Relaxed structures: InAlAsP

Films of InAlAsP with (11-20) faces were cut to different thicknesses. Each has the bulk's composition, and bare surfaces. Indices refer to the conventional cell of the ordered crystal (P3m1). The in-plane lattice was held at the bulk's, and all atoms relaxed.

The (11-20) surface of InAlAsP (P3m1), 4.1 Å film, relaxed in r2SCAN (VASP):
8
Lattice="6.7131 0 0 0 7.0749 0 0 0 15.0618" pbc="T T F"
As 4.205 1.132 6.339
P 1.072 5.94 6.284
In 6.633 0.879 7.197
Al 3.18 6.2 7.186
Al 3.18 2.662 7.875
In 6.633 4.416 7.864
As 4.205 4.669 8.723
P 1.072 2.402 8.778

The (11-20) surface of InAlAsP (P3m1), 4.1 Å film, relaxed in PBE (VASP):
8
Lattice="6.7705 0 0 0 7.144 0 0 0 15.0618" pbc="T T F"
As 4.239 1.133 6.306
P 1.086 6.007 6.266
In 6.691 0.891 7.204
Al 3.204 6.257 7.199
Al 3.204 2.685 7.863
In 6.691 4.463 7.858
P 1.086 2.435 8.795
As 4.239 4.705 8.756

The (11-20) surface of InAlAsP (P3m1), 6.2 Å film, relaxed in r2SCAN (VASP):
12
Lattice="6.7131 0 0 0 7.0749 0 0 0 17.1236" pbc="T T F"
P 1.006 5.744 6.299
As 4.093 1.331 6.351
In 6.59 0.833 6.817
Al 3.154 6.263 6.941
P 1.023 2.336 8.562
Al 3.432 2.286 8.562
As 4.206 4.714 8.562
In 0.212 4.773 8.562
Al 3.154 6.263 10.182
In 6.59 0.833 10.307
As 4.093 1.331 10.773
P 1.006 5.744 10.825

The (11-20) surface of InAlAsP (P3m1), 6.2 Å film, relaxed in PBE (VASP):
12
Lattice="6.7705 0 0 0 7.144 0 0 0 17.1236" pbc="T T F"
As 4.121 1.351 6.316
P 1.018 5.798 6.271
In 6.645 0.834 6.806
Al 3.175 6.335 6.947
Al 3.462 2.291 8.562
P 1.036 2.357 8.562
In 0.231 4.827 8.562
As 4.246 4.753 8.562
Al 3.175 6.335 10.177
In 6.645 0.834 10.317
As 4.121 1.351 10.807
P 1.018 5.798 10.853

The (11-20) surface of InAlAsP (P3m1), 8.2 Å film, relaxed in r2SCAN (VASP):
16
Lattice="6.7131 0 0 0 7.0749 0 0 0 19.1854" pbc="T T F"
P 0.995 5.789 6.28
As 4.087 1.291 6.373
In 6.56 0.823 6.95
Al 3.11 6.272 7.049
In 0.136 4.737 8.431
Al 3.397 2.328 8.493
P 1.01 2.348 8.595
As 4.175 4.712 8.599
As 4.175 1.175 10.587
P 1.01 5.886 10.59
Al 3.397 5.865 10.692
In 0.136 1.199 10.755
Al 3.11 2.735 12.136
In 6.56 4.36 12.235
As 4.087 4.829 12.812
P 0.995 2.252 12.905

The (11-20) surface of InAlAsP (P3m1), 8.2 Å film, relaxed in PBE (VASP):
16
Lattice="6.7705 0 0 0 7.144 0 0 0 19.1854" pbc="T T F"
P 1.007 5.845 6.25
As 4.114 1.309 6.326
In 6.611 0.825 6.931
Al 3.128 6.347 7.052
In 0.149 4.786 8.425
Al 3.426 2.341 8.481
P 1.022 2.371 8.581
As 4.212 4.752 8.595
As 4.212 1.18 10.591
P 1.022 5.943 10.604
Al 3.426 5.913 10.705
In 0.149 1.214 10.76
Al 3.128 2.775 12.134
In 6.611 4.397 12.255
P 1.007 2.273 12.936
As 4.114 4.881 12.859
